Relaxed structures: IrCuGe2

In IrCuGe2, every Ir atom was replaced by Co, Ni or Pt. Each began in the structure of IrCuGe2, and the atoms and the lattice relaxed within its symmetry.

CoCuGe2 (Pnnm), held on the lattice of IrCuGe2, relaxed in PBEsol (GPAW):
{"group": "Pnnm", "cell": {"a": 5.058, "b": 6.564, "c": 3.756}, "sites": [["Co", "2b", 0, 0, 0.5], ["Cu", "2c", 0, 0.5, 0], ["Ge", "4g", 0.2349, 0.8327, 0]]}
